Relaxed structures: Ti2PtPdGe2

One point defect at a time was put into Ti2PtPdGe2: Ge vacancy (site 6 of 8); Ge vacancy (site 7 of 8); Pd-on-Pt antisite (site 3 of 4). The perfect cell has 48 atoms. Its lattice was held, and the atoms relaxed.

Ti2PtPdGe2 (Pm), relaxed in r2SCAN:
{"group": "Pm", "cell": {"a": 7.266, "b": 4.195, "c": 13.911, "beta": 100.02}, "sites": [["Ge", "1a", 0.1251, 0, 0.3755], ["Ge", "1a", 0.3743, 0, 0.1236], ["Ge", "1a", 0.6266, 0, 0.8755], ["Ge", "1a", 0.8767, 0, 0.6258], ["Ge", "1b", 0.1232, 0.5, 0.8751], ["Ge", "1b", 0.373, 0.5, 0.6246], ["Ge", "1b", 0.6245, 0.5, 0.3747], ["Ge", "1b", 0.8743, 0.5, 0.1236], ["Pd", "1a", 0.1871, 0, 0.5625], ["Pd", "1a", 0.6872, 0, 0.0619], ["Pd", "1a", 0.9372, 0, 0.8127], ["Pd", "1b", 0.1869, 0.5, 0.062], ["Pt", "1a", 0.4374, 0, 0.3123], ["Pt", "1b", 0.4376, 0.5, 0.8127], ["Pt", "1b", 0.6875, 0.5, 0.5623], ["Pt", "1b", 0.937, 0.5, 0.3124], ["Ti", "1a", 0.0001, 0, 0.0001], ["Ti", "1a", 0.2495, 0, 0.75], ["Ti", "1a", 0.4994, 0, 0.5002], ["Ti", "1a", 0.7496, 0, 0.249], ["Ti", "1b", 0.0003, 0.5, 0.5], ["Ti", "1b", 0.2493, 0.5, 0.249], ["Ti", "1b", 0.4996, 0.5, 0.0003], ["Ti", "1b", 0.7501, 0.5, 0.7501]]}

Ti2PtPdGe2 (Pm), relaxed in PBEsol:
{"group": "Pm", "cell": {"a": 7.229, "b": 4.174, "c": 13.84, "beta": 100.02}, "sites": [["Ge", "1a", 0.1251, 0, 0.3757], ["Ge", "1a", 0.3742, 0, 0.1234], ["Ge", "1a", 0.6269, 0, 0.8756], ["Ge", "1a", 0.8771, 0, 0.626], ["Ge", "1b", 0.1229, 0.5, 0.8752], ["Ge", "1b", 0.3727, 0.5, 0.6245], ["Ge", "1b", 0.6245, 0.5, 0.3747], ["Ge", "1b", 0.8742, 0.5, 0.1234], ["Pd", "1a", 0.1871, 0, 0.5625], ["Pd", "1a", 0.6873, 0, 0.0619], ["Pd", "1a", 0.9373, 0, 0.8127], ["Pd", "1b", 0.1869, 0.5, 0.0619], ["Pt", "1a", 0.4372, 0, 0.3122], ["Pt", "1b", 0.4375, 0.5, 0.8128], ["Pt", "1b", 0.6875, 0.5, 0.5625], ["Pt", "1b", 0.9371, 0.5, 0.3122], ["Ti", "1a", 0.0001, 0, 0], ["Ti", "1a", 0.2495, 0, 0.75], ["Ti", "1a", 0.4994, 0, 0.5001], ["Ti", "1a", 0.7496, 0, 0.249], ["Ti", "1b", 0.0003, 0.5, 0.5], ["Ti", "1b", 0.2492, 0.5, 0.2489], ["Ti", "1b", 0.4996, 0.5, 0.0003], ["Ti", "1b", 0.7502, 0.5, 0.7502]]}

A neutral Ge vacancy (site 6 of 8) in Ti2PtPdGe2 (Pm), 48-atom cell, relaxed in r2SCAN:
47
Lattice="-7.266 4.1955 0 7.266 4.1955 0 2.4206 -4.1955 -13.6991" pbc="T T T"
Ti -1.196 2.098 -13.651
Ge 1.268 -2.098 -11.993
Ge -2.402 0.007 -11.973
Ge 4.864 -0.007 -11.973
Ge 1.28 2.098 -11.972
Pt 6.084 2.098 -11.156
Pd 2.468 -0.007 -11.143
Pt -1.143 2.098 -11.1
Pd 2.468 4.203 -11.143
Ti 0.055 -0.022 -10.317
Ti 7.321 0.022 -10.317
Ti 3.663 2.098 -10.281
Ti -3.566 2.098 -10.219
Ge 2.402 0.025 -8.593
Ge 6.027 2.098 -8.583
Ge 2.402 4.17 -8.593
Pd -0.02 0.029 -7.729
Pt -3.731 2.098 -7.667
Pt 3.627 2.098 -7.686
Pd -0.02 4.167 -7.729
Ti -2.467 0.031 -6.854
Ti 8.37 2.098 -6.885
Ti -2.467 4.165 -6.854
Ti 1.239 2.098 -6.834
Ge -0.04 0.025 -5.153
Ge -0.04 4.171 -5.153
Ge -3.657 2.098 -5.121
Ge 3.631 2.098 -5.123
Pt 1.204 2.098 -4.275
Pt -2.446 4.193 -4.271
Pt 4.82 4.198 -4.271
Pt 1.172 6.293 -4.304
Ti -1.223 2.098 -3.406
Ti 6.035 2.098 -3.409
Ti -4.867 4.186 -3.411
Ti 2.399 4.204 -3.411
Ge 1.223 2.098 -1.69
Ge -2.418 4.2 -1.688
Ge 4.848 4.191 -1.688
Ge 1.214 6.293 -1.697
Pd -1.199 2.098 -0.855
Pd -4.834 4.199 -0.841
Pd 2.432 4.192 -0.841
Pd -1.204 6.293 -0.839
Ti -3.613 2.098 -0.011
Ti -7.253 4.2 -0.002
Ti 0.013 4.191 -0.002

A neutral Ge vacancy (site 6 of 8) in Ti2PtPdGe2 (Pm), 48-atom cell, relaxed in PBEsol:
47
Lattice="-7.2289 4.1741 -0.0001 7.2289 4.1741 0.0001 2.4081 -4.1741 -13.6289" pbc="T T T"
Ti -1.194 2.087 -13.576
Ge 1.252 -2.087 -11.933
Ge -2.402 0.004 -11.913
Ge 4.827 -0.004 -11.913
Ge 1.261 2.087 -11.91
Pd 2.443 -0.005 -11.089
Pt 6.046 2.087 -11.097
Pd 2.443 4.179 -11.089
Pt -1.157 2.087 -11.038
Ti 0.042 -0.02 -10.255
Ti 7.271 0.02 -10.255
Ti -3.576 2.087 -10.186
Ti 3.636 2.087 -10.228
Ge 2.391 0.027 -8.551
Ge 2.391 4.147 -8.551
Ge 6.006 2.087 -8.534
Pd -0.015 0.024 -7.688
Pd -0.015 4.15 -7.688
Pt -3.693 2.087 -7.642
Pt 3.613 2.087 -7.648
Ti 8.354 2.087 -6.851
Ti -2.443 0.022 -6.819
Ti 1.227 2.087 -6.802
Ti -2.443 4.152 -6.819
Ge -0.03 0.021 -5.131
Ge -3.626 2.087 -5.098
Ge 3.614 2.087 -5.096
Ge -0.03 4.153 -5.131
Pt 1.201 2.087 -4.25
Pt 1.177 6.261 -4.281
Pt -2.425 4.173 -4.248
Pt 4.804 4.176 -4.248
Ti -1.211 2.087 -3.388
Ti 6.012 2.087 -3.391
Ti -4.836 4.166 -3.393
Ti 2.393 4.182 -3.392
Ge 1.217 2.087 -1.678
Ge -2.406 4.179 -1.677
Ge 4.823 4.169 -1.677
Ge 1.208 6.261 -1.686
Pd -1.194 2.087 -0.85
Pd -4.81 4.178 -0.835
Pd 2.419 4.17 -0.835
Pd -1.2 6.261 -0.834
Ti 0.009 0.004 -0.003
Ti -3.598 2.087 -0.011
Ti 0.009 4.17 -0.003

A neutral Ge vacancy (site 7 of 8) in Ti2PtPdGe2 (Pm), 48-atom cell, spin-polarized, relaxed in r2SCAN:
47
Lattice="-7.266 4.1955 0 7.266 4.1955 0 2.4206 -4.1955 -13.6991" pbc="T T T"
Ge 1.228 -2.098 -11.986
Ge -2.436 0.004 -11.992
Ge 4.83 -0.004 -11.992
Ge 1.222 2.098 -11.988
Pd 2.425 -0.004 -11.123
Pt -1.217 2.098 -11.125
Pt 6.054 2.098 -11.138
Pd 2.425 4.199 -11.123
Ti 0.001 -0.003 -10.276
Ti 7.267 0.003 -10.276
Ti 3.635 2.098 -10.279
Ti -3.634 2.098 -10.229
Ge 2.407 0.007 -8.551
Ge 6.07 2.098 -8.559
Ge 2.407 4.188 -8.551
Ge -1.186 2.098 -8.536
Pd 0.002 -0.002 -7.718
Pt -3.631 2.098 -7.696
Pt 3.635 2.098 -7.717
Pd 0.002 4.197 -7.718
Ti -2.412 -0.007 -6.854
Ti 4.854 0.007 -6.854
Ti 1.209 2.098 -6.856
Ti 8.469 2.098 -6.848
Ge 0.017 0.029 -5.167
Ge 3.6 2.098 -5.156
Ge 0.017 4.166 -5.167
Pt 1.213 2.098 -4.262
Pt -2.405 4.224 -4.278
Pt 4.861 4.167 -4.278
Pt 1.178 6.293 -4.276
Ti -1.213 2.098 -3.42
Ti 6.055 2.098 -3.432
Ti -4.842 4.19 -3.421
Ti 2.424 4.201 -3.421
Ge 1.213 2.098 -1.691
Ge -2.431 4.179 -1.691
Ge 4.835 4.212 -1.691
Ge 1.23 6.293 -1.69
Pd -1.21 6.293 -0.865
Pd -1.205 2.098 -0.846
Pd -4.846 4.198 -0.845
Pd 2.42 4.193 -0.845
Ti -3.63 2.098 -0.002
Ti -0.003 4.198 0.001
Ti -3.628 6.293 -0.002
Ti -0.003 8.388 0.001

A neutral Ge vacancy (site 7 of 8) in Ti2PtPdGe2 (Pm), 48-atom cell, spin-polarized, relaxed in PBEsol:
47
Lattice="-7.2289 4.1741 -0.0001 7.2289 4.1741 0.0001 2.4081 -4.1741 -13.6289" pbc="T T T"
Ge 1.225 -2.087 -11.926
Ge -2.427 0.005 -11.932
Ge 4.802 -0.005 -11.932
Ge 1.218 2.087 -11.928
Pd 2.413 -0.005 -11.065
Pt -1.211 2.087 -11.066
Pt 6.024 2.087 -11.083
Pd 2.413 4.179 -11.065
Ti 0.001 -0.003 -10.226
Ti 7.23 0.003 -10.225
Ti -3.616 2.087 -10.166
Ti 3.616 2.087 -10.229
Ge 2.393 0.005 -8.508
Ge -1.18 2.087 -8.489
Ge 6.041 2.087 -8.517
Ge 2.393 4.169 -8.508
Pd 0.003 -0.002 -7.681
Pt 3.617 2.087 -7.681
Pd 0.003 4.176 -7.681
Pt -3.612 2.087 -7.638
Ti 4.832 0.013 -6.82
Ti 1.203 2.087 -6.821
Ti 8.42 2.087 -6.815
Ti 4.832 4.161 -6.82
Ge 0.017 0.028 -5.144
Ge 3.583 2.087 -5.129
Ge 0.017 4.146 -5.144
Pt -2.396 4.196 -4.26
Pt 4.833 4.152 -4.26
Pt 1.178 6.261 -4.258
Pt 1.206 2.087 -4.238
Ti -1.207 2.087 -3.402
Ti 6.024 2.087 -3.418
Ti -4.818 4.169 -3.403
Ti 2.411 4.179 -3.402
Ge 1.206 2.087 -1.677
Ge -2.418 4.159 -1.682
Ge 4.811 4.189 -1.681
Ge 1.222 6.261 -1.68
Pd -1.204 6.261 -0.861
Pd -1.2 2.087 -0.842
Pd -4.821 4.176 -0.841
Pd 2.408 4.172 -0.841
Ti -3.612 2.087 -0.002
Ti -0.003 4.177 0.001
Ti -3.609 6.261 -0.001
Ti -0.003 8.345 0.001

A neutral Pd-on-Pt antisite (site 3 of 4) in Ti2PtPdGe2 (Pm), 48-atom cell, relaxed in r2SCAN:
48
Lattice="-7.266 4.1955 0 7.266 4.1955 0 2.4206 -4.1955 -13.6991" pbc="T T T"
Ge 1.223 -2.098 -11.986
Ge -2.433 0 -11.992
Ge 4.833 0 -11.992
Ge 1.223 2.098 -11.987
Pd 2.424 -0.001 -11.132
Pt -1.214 2.098 -11.133
Pt 6.054 2.098 -11.131
Pd 2.424 4.196 -11.132
Ti 0.003 0.002 -10.273
Ti -3.635 2.098 -10.27
Ti 3.629 2.098 -10.273
Ti 0.003 4.194 -10.273
Ge 2.416 -0.01 -8.568
Ge -1.209 2.098 -8.551
Ge 6.068 2.098 -8.556
Ge 2.416 4.205 -8.568
Pd 0.001 -0.002 -7.704
Pd -3.634 2.098 -7.703
Pt 3.635 2.098 -7.702
Pd 0.001 4.198 -7.704
Ti 1.213 -2.098 -6.852
Ti -2.42 0.004 -6.854
Ti 1.209 2.098 -6.854
Ti -2.42 4.192 -6.854
Ge 0.001 0.001 -5.146
Ge -3.631 2.098 -5.145
Ge 3.634 2.098 -5.134
Ge 0.001 4.195 -5.146
Pt 1.213 2.098 -4.281
Pt -2.422 4.196 -4.281
Pt 4.844 4.195 -4.281
Pt 1.212 6.293 -4.281
Ti -1.21 2.098 -3.412
Ti -4.844 4.194 -3.412
Ti 2.422 4.197 -3.412
Ti -1.209 6.293 -3.412
Ge 1.213 2.098 -1.694
Ge -2.421 4.196 -1.695
Ge 4.845 4.195 -1.695
Ge 1.213 6.293 -1.694
Pd -1.208 2.098 -0.848
Pd -4.844 4.195 -0.847
Pd 2.422 4.196 -0.847
Pd -1.208 6.293 -0.849
Ti -0.001 0 0
Ti -3.629 2.098 -0.003
Ti 3.637 2.098 -0.003
Ti -0.001 4.195 0

A neutral Pd-on-Pt antisite (site 3 of 4) in Ti2PtPdGe2 (Pm), 48-atom cell, relaxed in PBEsol:
48
Lattice="-7.2289 4.1741 -0.0001 7.2289 4.1741 0.0001 2.4081 -4.1741 -13.6289" pbc="T T T"
Ge 1.219 -2.087 -11.926
Ge -2.424 0 -11.932
Ge 4.805 0 -11.932
Ge 1.219 2.087 -11.926
Pd 2.411 -0.001 -11.075
Pt -1.207 2.087 -11.076
Pt 6.024 2.087 -11.075
Pd 2.411 4.175 -11.075
Ti 3.612 -2.087 -10.218
Ti 0.003 0.002 -10.22
Ti 3.611 2.087 -10.222
Ti 0.003 4.172 -10.22
Ge 2.403 -0.012 -8.525
Ge -1.203 2.087 -8.505
Ge 6.039 2.087 -8.511
Ge 2.403 4.186 -8.525
Pd 0.001 -0.002 -7.666
Pd -3.615 2.087 -7.666
Pt 3.616 2.087 -7.664
Pd 0.001 4.176 -7.666
Ti 1.207 -2.087 -6.817
Ti -2.408 0.004 -6.819
Ti 1.202 2.087 -6.819
Ti -2.408 4.17 -6.819
Ge 0.001 0.001 -5.122
Ge -3.612 2.087 -5.123
Ge 3.616 2.087 -5.108
Ge 0.001 4.173 -5.122
Pt 1.207 2.087 -4.258
Pt -2.409 4.174 -4.258
Pt 4.82 4.174 -4.257
Pt 1.206 6.261 -4.258
Ti -1.204 2.087 -3.394
Ti -4.819 4.173 -3.394
Ti 2.41 4.175 -3.394
Ti -1.202 6.261 -3.394
Ge 1.206 2.087 -1.682
Ge -2.408 4.174 -1.683
Ge 4.821 4.174 -1.683
Ge 1.206 6.261 -1.683
Pd -1.202 2.087 -0.843
Pd -4.819 4.174 -0.843
Pd 2.41 4.174 -0.843
Pd -1.202 6.261 -0.844
Ti -0.001 0 0.001
Ti -3.611 2.087 -0.003
Ti 3.618 2.087 -0.003
Ti -0.001 4.174 0.001
